Relaxed structures: In3GaAs4

One point defect at a time was put into In3GaAs4: Ga vacancy; Ga interstitial. The perfect cell has 32 atoms. Its lattice was held, and the atoms relaxed.

In3GaAs4 (Pmm2), relaxed in BEEF-vdW (VASP):
{"group": "Pmm2", "cell": {"a": 4.322, "b": 8.671, "c": 6.117}, "sites": [["As", "1c", 0.5, 0, 0.5102], ["As", "1d", 0.5, 0.5, 0.4723], ["As", "2g", 0, 0.262, 0.0102], ["Ga", "1b", 0, 0.5, 0.2463], ["In", "1a", 0, 0, 0.2518], ["In", "2h", 0.5, 0.2591, 0.7495]]}

In3GaAs4 (Pmm2), relaxed in r2SCAN+D3(BJ)-ATM (our DFT code):
{"group": "Pmm2", "cell": {"a": 4.221, "b": 8.457, "c": 5.972}, "sites": [["As", "1c", 0.5, 0, 0.5101], ["As", "1d", 0.5, 0.5, 0.4714], ["As", "2g", 0, 0.2624, 0.0104], ["Ga", "1b", 0, 0.5, 0.2472], ["In", "1a", 0, 0, 0.2513], ["In", "2h", 0.5, 0.2592, 0.7497]]}

A neutral Ga vacancy in In3GaAs4 (Pmm2), 32-atom cell, relaxed in r2SCAN (our DFT code):
{"group": "Fmm2", "cell": {"a": 16.947, "b": 16.981, "c": 11.992}, "sites": [["As", "8c", 0, 0.1104, 0.7295], ["As", "8c", 0, 0.1174, 0.2494], ["As", "8d", 0.1226, 0, 0.0102], ["As", "8d", 0.123, 0, 0.5269], ["As", "16e", 0.1235, 0.2488, 0.9945], ["As", "16e", 0.2491, 0.1181, 0.2452], ["Ga", "4a", 0, 0, 0.1267], ["Ga", "8d", 0.2482, 0, 0.1225], ["In", "8b", 0.25, 0.25, 0.1242], ["In", "8c", 0, 0.2492, 0.6301], ["In", "16e", 0.1208, 0.1202, 0.8684], ["In", "16e", 0.1255, 0.1175, 0.3821]]}

A neutral Ga vacancy in In3GaAs4 (Pmm2), 32-atom cell, relaxed in PBEsol (our DFT code):
{"group": "Fmm2", "cell": {"a": 16.897, "b": 16.945, "c": 11.954}, "sites": [["As", "8c", 0, 0.1023, 0.7251], ["As", "8c", 0, 0.1191, 0.249], ["As", "8d", 0.1179, 0, 0.5304], ["As", "8d", 0.1233, 0, 0.0104], ["As", "16e", 0.1231, 0.2493, 0.9946], ["As", "16e", 0.2499, 0.118, 0.2458], ["Ga", "4a", 0, 0, 0.1272], ["Ga", "8d", 0.2495, 0, 0.6206], ["In", "8b", 0.25, 0.25, 0.1241], ["In", "8c", 0, 0.2454, 0.6323], ["In", "16e", 0.1185, 0.1207, 0.8679], ["In", "16e", 0.1259, 0.116, 0.3823]]}

A neutral Ga vacancy in In3GaAs4 (Pmm2), 32-atom cell, relaxed in BEEF-vdW (VASP):
{"group": "Fmm2", "cell": {"a": 17.289, "b": 17.342, "c": 12.235}, "sites": [["As", "8c", 0, 0.1074, 0.7288], ["As", "8c", 0, 0.1182, 0.2493], ["As", "8d", 0.1204, 0, 0.5277], ["As", "8d", 0.123, 0, 0.0103], ["As", "16e", 0.1234, 0.2493, 0.9948], ["As", "16e", 0.2497, 0.118, 0.2453], ["Ga", "4a", 0, 0, 0.1274], ["Ga", "8d", 0.2497, 0, 0.1209], ["In", "8b", 0.25, 0.25, 0.124], ["In", "8c", 0, 0.2474, 0.6312], ["In", "16e", 0.12, 0.1207, 0.8688], ["In", "16e", 0.126, 0.1168, 0.3817]]}

A neutral Ga vacancy in In3GaAs4 (Pmm2), 32-atom cell, relaxed in r2SCAN+D3(BJ)-ATM (our DFT code):
{"group": "Fmm2", "cell": {"a": 16.884, "b": 16.915, "c": 11.944}, "sites": [["As", "8c", 0, 0.1084, 0.728], ["As", "8c", 0, 0.1177, 0.2493], ["As", "8d", 0.1214, 0, 0.5284], ["As", "8d", 0.1228, 0, 0.0104], ["As", "16e", 0.1234, 0.2488, 0.9945], ["As", "16e", 0.2491, 0.118, 0.2454], ["Ga", "4a", 0, 0, 0.1267], ["Ga", "8d", 0.2488, 0, 0.1218], ["In", "8b", 0.25, 0.25, 0.1242], ["In", "8c", 0, 0.2484, 0.6307], ["In", "16e", 0.1203, 0.1202, 0.868], ["In", "16e", 0.1255, 0.117, 0.3824]]}

A neutral Ga interstitial in In3GaAs4 (Pmm2), 32-atom cell, relaxed in r2SCAN (our DFT code):
{"group": "Fmm2", "cell": {"a": 16.947, "b": 16.981, "c": 11.992}, "sites": [["As", "8c", 0, 0.1318, 0.4966], ["As", "8c", 0, 0.1333, 0.9917], ["As", "8d", 0.1269, 0, 0.7423], ["As", "8d", 0.1277, 0, 0.248], ["As", "16e", 0.1251, 0.2493, 0.7651], ["As", "16e", 0.249, 0.1325, 0.494], ["Ga", "4a", 0, 0, 0.1183], ["Ga", "8b", 0.25, 0.25, 0.3741], ["Ga", "8c", 0, 0.2468, 0.3733], ["In", "4a", 0, 0, 0.3825], ["In", "4a", 0, 0, 0.864], ["In", "8d", 0.2468, 0, 0.8799], ["In", "16e", 0.1252, 0.1303, 0.6252], ["In", "16e", 0.1283, 0.1332, 0.1249]]}

A neutral Ga interstitial in In3GaAs4 (Pmm2), 32-atom cell, relaxed in PBEsol (our DFT code):
{"group": "Fmm2", "cell": {"a": 16.897, "b": 16.945, "c": 11.954}, "sites": [["As", "8c", 0, 0.1314, 0.4965], ["As", "8c", 0, 0.1334, 0.9912], ["As", "8d", 0.127, 0, 0.7421], ["As", "8d", 0.1283, 0, 0.2485], ["As", "16e", 0.125, 0.2494, 0.7649], ["As", "16e", 0.2491, 0.1325, 0.4943], ["Ga", "4a", 0, 0, 0.1181], ["Ga", "8b", 0.25, 0.25, 0.3739], ["Ga", "8c", 0, 0.2465, 0.3731], ["In", "4a", 0, 0, 0.3814], ["In", "4a", 0, 0, 0.8641], ["In", "8d", 0.2463, 0, 0.8807], ["In", "16e", 0.1252, 0.1303, 0.6252], ["In", "16e", 0.1279, 0.1328, 0.125]]}

A neutral Ga interstitial in In3GaAs4 (Pmm2), 32-atom cell, relaxed in BEEF-vdW (VASP):
{"group": "Fmm2", "cell": {"a": 17.289, "b": 17.342, "c": 12.235}, "sites": [["As", "8c", 0, 0.1314, 0.4965], ["As", "8c", 0, 0.1329, 0.9917], ["As", "8d", 0.127, 0, 0.7423], ["As", "8d", 0.1281, 0, 0.2484], ["As", "16e", 0.1251, 0.2493, 0.7644], ["As", "16e", 0.249, 0.1323, 0.4942], ["Ga", "4a", 0, 0, 0.1187], ["Ga", "8b", 0.25, 0.25, 0.3745], ["Ga", "8c", 0, 0.2469, 0.3737], ["In", "4a", 0, 0, 0.3818], ["In", "4a", 0, 0, 0.8634], ["In", "8d", 0.2466, 0, 0.8801], ["In", "16e", 0.1251, 0.1301, 0.6251], ["In", "16e", 0.1282, 0.1328, 0.125]]}

A neutral Ga interstitial in In3GaAs4 (Pmm2), 32-atom cell, relaxed in r2SCAN+D3(BJ)-ATM (our DFT code):
{"group": "Fmm2", "cell": {"a": 16.884, "b": 16.915, "c": 11.944}, "sites": [["As", "8c", 0, 0.1317, 0.4966], ["As", "8c", 0, 0.1337, 0.9913], ["As", "8d", 0.127, 0, 0.7423], ["As", "8d", 0.1279, 0, 0.2482], ["As", "16e", 0.1251, 0.2494, 0.7652], ["As", "16e", 0.249, 0.1326, 0.4941], ["Ga", "4a", 0, 0, 0.1179], ["Ga", "8b", 0.25, 0.25, 0.3741], ["Ga", "8c", 0, 0.2465, 0.3731], ["In", "4a", 0, 0, 0.3824], ["In", "4a", 0, 0, 0.8643], ["In", "8d", 0.2467, 0, 0.8803], ["In", "16e", 0.1252, 0.1303, 0.6253], ["In", "16e", 0.1282, 0.1332, 0.1247]]}
